Relaxed structures: SrAg5

One point defect at a time was put into SrAg5: Ag vacancy (16-fold site); Ag vacancy (6-fold site); O interstitial. The perfect cell has 24 atoms. Its lattice was held, and the atoms relaxed.

SrAg5 (F-43m), relaxed in r2SCAN (VASP):
{"group": "F-43m", "cell": {"a": 7.945}, "sites": [["Ag", "4c", 0.25, 0.25, 0.25], ["Ag", "16e", 0.1243, 0.1243, 0.6243], ["Sr", "4a", 0, 0, 0]]}

A neutral Ag vacancy (16-fold site) in SrAg5 (F-43m), 24-atom cell, relaxed in r2SCAN (VASP):
{"group": "P-43m", "cell": {"a": 7.945}, "sites": [["Ag", "3c", 0, 0.5, 0.5], ["Ag", "4e", 0.3754, 0.3754, 0.3754], ["Ag", "12i", 0.1285, 0.1285, 0.3787], ["Sr", "4e", 0.2445, 0.2445, 0.7555]]}

A neutral Ag vacancy (16-fold site) in SrAg5 (F-43m), 24-atom cell, relaxed in PBEsol (Quantum ESPRESSO):
{"group": "P-43m", "cell": {"a": 7.839}, "sites": [["Ag", "3c", 0, 0.5, 0.5], ["Ag", "4e", 0.3753, 0.3753, 0.3753], ["Ag", "12i", 0.1283, 0.1283, 0.3787], ["Sr", "4e", 0.2448, 0.2448, 0.7552]]}

A neutral Ag vacancy (6-fold site) in SrAg5 (F-43m), 24-atom cell, relaxed in r2SCAN (VASP):
{"group": "R3m", "cell": {"a": 11.236, "c": 13.761}, "sites": [["Ag", "3a", 0, 0, 0.7457], ["Ag", "9b", 0.0035, 0.5017, 0.3747], ["Ag", "9b", 0.0107, 0.5054, 0.7546], ["Ag", "9b", 0.0812, 0.1624, 0.5411], ["Ag", "9b", 0.1651, 0.0825, 0.2053], ["Ag", "18c", 0.0012, 0.2531, 0.8748], ["Sr", "3a", 0, 0, 0.9959], ["Sr", "9b", 0.0118, 0.5059, 0.0023]]}

A neutral Ag vacancy (6-fold site) in SrAg5 (F-43m), 24-atom cell, relaxed in PBEsol (Quantum ESPRESSO):
{"group": "R3m", "cell": {"a": 11.087, "c": 13.578}, "sites": [["Ag", "3a", 0, 0, 0.7479], ["Ag", "9b", 0.0029, 0.5015, 0.3748], ["Ag", "9b", 0.0104, 0.5052, 0.7538], ["Ag", "9b", 0.0814, 0.1628, 0.5392], ["Ag", "9b", 0.1652, 0.0826, 0.2072], ["Ag", "18c", 0.001, 0.2525, 0.8748], ["Sr", "3a", 0, 0, 0.9974], ["Sr", "9b", 0.009, 0.5045, 0.0016]]}

A neutral O interstitial in SrAg5 (F-43m), 24-atom cell, relaxed in r2SCAN (VASP):
25
Lattice="0 -7.9448 0 -7.9448 0 0 0 0 -7.9448" pbc="T T T"
Sr -4.052 -3.924 -7.818
Ag -6.991 -5.003 -6.991
Ag -1.024 -2.994 -6.976
Ag -5.001 -6.929 -6.87
Ag -3.091 -0.942 -6.768
Ag -1.963 -5.984 -5.935
Ag -5.939 -1.714 -5.939
Ag -0.836 -0.942 -5.103
Ag -6.87 -6.929 -5.001
Ag -4.879 -5.005 -4.879
Ag -2.901 -2.995 -4.894
Sr -7.818 -3.924 -4.052
Sr -3.653 -0.076 -3.653
Ag -0.788 -6.746 -3.138
Ag -6.768 -0.942 -3.091
Ag -2.942 -4.949 -2.942
Ag -4.894 -2.995 -2.901
Ag -5.935 -5.984 -1.963
Ag -1.963 -2.52 -1.963
O -1.963 -0.356 -1.963
Ag -0.983 -4.949 -0.983
Ag -6.976 -2.994 -1.024
Ag -3.138 -6.746 -0.788
Ag -5.103 -0.942 -0.836
Sr -0.273 -0.076 -0.273

A neutral O interstitial in SrAg5 (F-43m), 24-atom cell, relaxed in PBEsol (Quantum ESPRESSO):
25
Lattice="0 -7.8394 0 -7.8394 0 0 0 0 -7.8394" pbc="T T T"
Sr -3.988 -3.872 -7.725
Ag -6.883 -4.911 -6.883
Ag -1.01 -2.951 -6.882
Ag -4.933 -6.836 -6.78
Ag -3.038 -0.928 -6.694
Ag -1.937 -5.892 -5.857
Ag -5.856 -1.738 -5.856
Ag -0.836 -0.928 -5.019
Ag -6.78 -6.836 -4.933
Ag -4.831 -4.911 -4.831
Ag -2.864 -2.95 -4.832
Sr -7.725 -3.872 -3.988
Sr -3.628 -0.071 -3.628
Ag -0.787 -6.662 -3.088
Ag -6.694 -0.928 -3.038
Ag -2.912 -4.897 -2.912
Ag -4.832 -2.95 -2.864
Ag -5.857 -5.892 -1.937
Ag -1.937 -2.495 -1.937
O -1.937 -0.364 -1.937
Ag -0.962 -4.897 -0.962
Ag -6.882 -2.951 -1.01
Ag -3.088 -6.662 -0.787
Ag -5.019 -0.928 -0.836
Sr -0.246 -0.071 -0.246
